Relaxed structures: Cu2SnTe3

In Cu2SnTe3, a fraction x of the Sn atoms was replaced by Ge. Every composition used one cell of 12 atoms with 2 of these sites, and the atoms and the lattice relaxed.

Cu2SnTe3 (Cm), relaxed in BEEF-vdW (VASP):
{"group": "Cm", "cell": {"a": 7.629, "b": 13.243, "c": 4.456, "beta": 125.73}, "sites": [["Cu", "4b", 0.4999, 0.1706, 0], ["Sn", "2a", 0.0267, 0, 0.0265], ["Te", "2a", 0.223, 0.5, 0.2229], ["Te", "4b", 0.2779, 0.1795, 0.278]]}

Cu2SnTe3 (Cm), relaxed in LDA (SIESTA):
{"group": "Cm", "cell": {"a": 7.366, "b": 12.809, "c": 4.322, "beta": 125.89}, "sites": [["Cu", "4b", 0.4993, 0.1702, 0.9991], ["Sn", "2a", 0.027, 0, 0.027], ["Te", "2a", 0.215, 0.5, 0.2152], ["Te", "4b", 0.2824, 0.1824, 0.2824]]}

Cu4SnGeTe6 (Cm), relaxed in PBEsol (GPAW):
{"group": "Cm", "cell": {"a": 7.33, "b": 12.719, "c": 7.329, "beta": 108.21}, "sites": [["Cu", "4b", 0.0004, 0.3294, 0.998], ["Cu", "4b", 0.4997, 0.3332, 0.5019], ["Ge", "2a", 0.0129, 0, 0.9867], ["Sn", "2a", 0.0129, 0.5, 0.4874], ["Te", "2a", 0.1046, 0, 0.3737], ["Te", "2a", 0.1253, 0.5, 0.896], ["Te", "4b", 0.1356, 0.1728, 0.864], ["Te", "4b", 0.1391, 0.3174, 0.3614]]}

Cu4SnGeTe6 (Cm), relaxed in BEEF-vdW (VASP):
{"group": "Cm", "cell": {"a": 7.546, "b": 13.076, "c": 7.544, "beta": 108.25}, "sites": [["Cu", "4b", 0.0004, 0.1672, 0.4979], ["Cu", "4b", 0.4998, 0.1712, 0.0015], ["Ge", "2a", 0.4872, 0.5, 0.0136], ["Sn", "2a", 0.4874, 0, 0.5125], ["Te", "2a", 0.3727, 0, 0.1064], ["Te", "2a", 0.3932, 0.5, 0.6285], ["Te", "4b", 0.3617, 0.181, 0.6375], ["Te", "4b", 0.3652, 0.3287, 0.1352]]}

Cu4SnGeTe6 (Cm), relaxed in LDA (SIESTA):
{"group": "Cm", "cell": {"a": 7.29, "b": 12.667, "c": 7.287, "beta": 107.69}, "sites": [["Cu", "4b", 0.4994, 0.3327, 0.5028], ["Cu", "4b", 0.4995, 0.1707, 0.9983], ["Ge", "2a", 0.0121, 0, 0.9871], ["Sn", "2a", 0.0133, 0.5, 0.4872], ["Te", "2a", 0.1039, 0, 0.3761], ["Te", "2a", 0.1228, 0.5, 0.8969], ["Te", "4b", 0.1368, 0.174, 0.863], ["Te", "4b", 0.1408, 0.3162, 0.3596]]}

Cu2GeTe3 (Cm), relaxed in r2SCAN (VASP):
{"group": "Cm", "cell": {"a": 7.317, "b": 12.647, "c": 4.291, "beta": 125.89}, "sites": [["Cu", "4b", 0.0005, 0.3325, 0.0006], ["Ge", "2a", 0.0249, 0, 0.0246], ["Te", "2a", 0.2448, 0.5, 0.2445], ["Te", "4b", 0.2674, 0.1727, 0.2675]]}

Cu2GeTe3 (Cm), relaxed in BEEF-vdW (VASP):
{"group": "Cm", "cell": {"a": 7.462, "b": 12.895, "c": 4.386, "beta": 125.96}, "sites": [["Cu", "4b", 0.4998, 0.1677, 0], ["Ge", "2a", 0.0242, 0, 0.0237], ["Te", "2a", 0.2461, 0.5, 0.2457], ["Te", "4b", 0.2677, 0.1725, 0.2679]]}

Cu2GeTe3 (Cm), relaxed in LDA (SIESTA):
{"group": "Cm", "cell": {"a": 7.209, "b": 12.505, "c": 4.279, "beta": 126.35}, "sites": [["Cu", "4b", 0.001, 0.332, 0.001], ["Ge", "2a", 0.4771, 0.5, 0.9775], ["Te", "2a", 0.2609, 0, 0.761], ["Te", "4b", 0.2274, 0.325, 0.7272]]}
